Na3BrI2 (P1)

Na3BrI2 was built from Li3BrI2 (Imm2) by replacing Li by Na, then rearranging the Br and I atoms into a pattern of space group P1.

Method
PBEsol: plane-wave DFT (VASP), gave the structure
HSE06: hybrid DFT (VASP), at the PBEsol geometry

Computing times, on virtual CPUs of a shared Intel Xeon server
Method | k-points | One run
PBEsol (VASP) | 3×4×4 | not given
r2SCAN (GPAW) | 3×4×4 | 5.9 min on 4 CPUs
TASK (GPAW) | 3×4×4 | 9.6 min on 4 CPUs
M08-SO (VASP) | 2×2×2 | not given
HSE06 (VASP) | 2×2×2 | not given
One run is the wall time to compute the 12-atom cell from scratch, at fixed geometry with those k-points, plus any analysis of its bands, orbitals and charges, which differs between methods.

The relaxed crystal lies within 0.1 Å of the higher symmetry Cm. In a test of crystals so near a higher symmetry, about one in twenty had stopped over 1 meV per atom short of its minimum. Spin-orbit coupling is left out of the properties listed below, though the crystal holds I. The formation energy's elemental references include the Br2 molecule and the I2 molecule.

Properties
Property | Method and value
Band gap (eV) | PBEsol gives 3.57, HSE06 gives 4.66
Formation energy (eV/atom) | PBEsol gives −1.408
Volume per atom (Å³) | PBEsol gives 40.45

In PBEsol the gap is direct in this ordered cell; the valence edge is mainly I p; the conduction edge is mainly Na s and I s. TASK in the program GPAW disagrees on the band gap, giving 6.91 eV. M08-SO typically makes a semiconductor's gap 1.7 eV too wide. The hybrid M08-SO in the program VASP disagrees on the band gap, giving 5.91 eV.

Stability
At 0 K, the machine-learned potential MACE-MPA-0 finds no imaginary vibration at the zone centre. In PBEsol another ordering, of space group Cc, lies 2 meV/atom lower.

Structure
The crystal is triclinic (P1). Its primitive cell in POSCAR format:
Na3BrI2
1.0
4.91 -0.0001 -6.847
4.8584 -0.0028 6.8103
-2.427 -7.2758 -3.4037
Na Br I
6 2 4
Direct
0.0266 0.9901 0.9788
0.4928 0.4796 0.001
0.0261 0.6394 0.3338
0.5144 0.1501 0.3332
0.492 0.8102 0.6644
0.0262 0.3443 0.6884
0.1384 0.362 0.0019
0.1378 0.6934 0.6657
0.644 0.8565 0.9929
0.6437 0.196 0.6734
0.134 0.0279 0.3337
0.6439 0.5307 0.3329